Relaxed structures: ZnCdPbO3

Hydrostatic pressure was applied to ZnCdPbO3. The atoms and the lattice relaxed at each pressure.

ZnCdPbO3 (P4mm), unstable to distortion according to a learned potential, relaxed in LDA (SIESTA):
{"group": "P4mm", "cell": {"a": 3.981, "c": 11.072}, "sites": [["Cd", "1a", 0, 0, 0.4453], ["Cd", "1b", 0.5, 0.5, 0.9374], ["O", "2c", 0, 0.5, 0.0091], ["O", "2c", 0, 0.5, 0.3669], ["O", "2c", 0, 0.5, 0.6274], ["Pb", "1a", 0, 0, 0.7401], ["Pb", "1b", 0.5, 0.5, 0.257], ["Zn", "1a", 0, 0, 0.0388], ["Zn", "1b", 0.5, 0.5, 0.5744]]}

ZnCdPbO3 (P4mm), at 1.5 GPa, relaxed in r2SCAN+rVV10 (VASP):
{"group": "P4mm", "cell": {"a": 4.029, "c": 11.205}, "sites": [["Cd", "1a", 0, 0, 0.4384], ["Cd", "1b", 0.5, 0.5, 0.9374], ["O", "2c", 0, 0.5, 0.0077], ["O", "2c", 0, 0.5, 0.3625], ["O", "2c", 0, 0.5, 0.6323], ["Pb", "1a", 0, 0, 0.7398], ["Pb", "1b", 0.5, 0.5, 0.2575], ["Zn", "1a", 0, 0, 0.0374], ["Zn", "1b", 0.5, 0.5, 0.5844]]}

ZnCdPbO3 (P4mm), at 1.5 GPa, relaxed in rev-vdW-DF2 (VASP):
{"group": "P4mm", "cell": {"a": 4.063, "c": 11.334}, "sites": [["Cd", "1a", 0, 0, 0.4357], ["Cd", "1b", 0.5, 0.5, 0.9381], ["O", "2c", 0, 0.5, 0.0087], ["O", "2c", 0, 0.5, 0.3613], ["O", "2c", 0, 0.5, 0.6327], ["Pb", "1a", 0, 0, 0.7394], ["Pb", "1b", 0.5, 0.5, 0.2569], ["Zn", "1a", 0, 0, 0.0386], ["Zn", "1b", 0.5, 0.5, 0.5859]]}

ZnCdPbO3 (P4mm), at 1.5 GPa, relaxed in LDA (SIESTA):
{"group": "P4mm", "cell": {"a": 3.963, "c": 10.826}, "sites": [["Cd", "1a", 0, 0, 0.4464], ["Cd", "1b", 0.5, 0.5, 0.9339], ["O", "2c", 0, 0.5, 0.0102], ["O", "2c", 0, 0.5, 0.3653], ["O", "2c", 0, 0.5, 0.6285], ["Pb", "1a", 0, 0, 0.7442], ["Pb", "1b", 0.5, 0.5, 0.2525], ["Zn", "1a", 0, 0, 0.0426], ["Zn", "1b", 0.5, 0.5, 0.5724]]}

ZnCdPbO3 (P4mm), at 3 GPa, relaxed in r2SCAN+rVV10 (VASP):
{"group": "P4mm", "cell": {"a": 4.012, "c": 10.947}, "sites": [["Cd", "1a", 0, 0, 0.4402], ["Cd", "1b", 0.5, 0.5, 0.934], ["O", "2c", 0, 0.5, 0.0084], ["O", "2c", 0, 0.5, 0.3614], ["O", "2c", 0, 0.5, 0.633], ["Pb", "1a", 0, 0, 0.7435], ["Pb", "1b", 0.5, 0.5, 0.2538], ["Zn", "1a", 0, 0, 0.041], ["Zn", "1b", 0.5, 0.5, 0.5818]]}

ZnCdPbO3 (P4mm), at 3 GPa, relaxed in rev-vdW-DF2 (VASP):
{"group": "P4mm", "cell": {"a": 4.043, "c": 11.033}, "sites": [["Cd", "1a", 0, 0, 0.438], ["Cd", "1b", 0.5, 0.5, 0.9341], ["O", "2c", 0, 0.5, 0.0091], ["O", "2c", 0, 0.5, 0.3602], ["O", "2c", 0, 0.5, 0.6336], ["Pb", "1a", 0, 0, 0.7437], ["Pb", "1b", 0.5, 0.5, 0.2529], ["Zn", "1a", 0, 0, 0.0423], ["Zn", "1b", 0.5, 0.5, 0.5832]]}

ZnCdPbO3 (P4mm), at 3 GPa, relaxed in LDA (SIESTA):
{"group": "P4mm", "cell": {"a": 3.947, "c": 10.616}, "sites": [["Cd", "1a", 0, 0, 0.4479], ["Cd", "1b", 0.5, 0.5, 0.9304], ["O", "2c", 0, 0.5, 0.0109], ["O", "2c", 0, 0.5, 0.3642], ["O", "2c", 0, 0.5, 0.6294], ["Pb", "1a", 0, 0, 0.7478], ["Pb", "1b", 0.5, 0.5, 0.2488], ["Zn", "1a", 0, 0, 0.046], ["Zn", "1b", 0.5, 0.5, 0.5702]]}

ZnCdPbO3 (P4mm), at 6 GPa, relaxed in r2SCAN+rVV10 (VASP):
{"group": "P4mm", "cell": {"a": 3.984, "c": 10.581}, "sites": [["Cd", "1a", 0, 0, 0.4429], ["Cd", "1b", 0.5, 0.5, 0.9283], ["O", "2c", 0, 0.5, 0.0089], ["O", "2c", 0, 0.5, 0.3599], ["O", "2c", 0, 0.5, 0.6344], ["Pb", "1a", 0, 0, 0.7492], ["Pb", "1b", 0.5, 0.5, 0.2485], ["Zn", "1a", 0, 0, 0.0463], ["Zn", "1b", 0.5, 0.5, 0.5785]]}

ZnCdPbO3 (P4mm), at 6 GPa, relaxed in rev-vdW-DF2 (VASP):
{"group": "P4mm", "cell": {"a": 4.011, "c": 10.617}, "sites": [["Cd", "1a", 0, 0, 0.4416], ["Cd", "1b", 0.5, 0.5, 0.9275], ["O", "2c", 0, 0.5, 0.0096], ["O", "2c", 0, 0.5, 0.3587], ["O", "2c", 0, 0.5, 0.6349], ["Pb", "1a", 0, 0, 0.75], ["Pb", "1b", 0.5, 0.5, 0.2472], ["Zn", "1a", 0, 0, 0.0482], ["Zn", "1b", 0.5, 0.5, 0.579]]}

ZnCdPbO3 (P4mm), at 6 GPa, relaxed in LDA (SIESTA):
{"group": "P4mm", "cell": {"a": 3.922, "c": 10.301}, "sites": [["Cd", "1a", 0, 0, 0.4494], ["Cd", "1b", 0.5, 0.5, 0.9247], ["O", "2c", 0, 0.5, 0.0118], ["O", "2c", 0, 0.5, 0.3619], ["O", "2c", 0, 0.5, 0.6311], ["Pb", "1a", 0, 0, 0.7535], ["Pb", "1b", 0.5, 0.5, 0.2431], ["Zn", "1a", 0, 0, 0.0518], ["Zn", "1b", 0.5, 0.5, 0.5677]]}
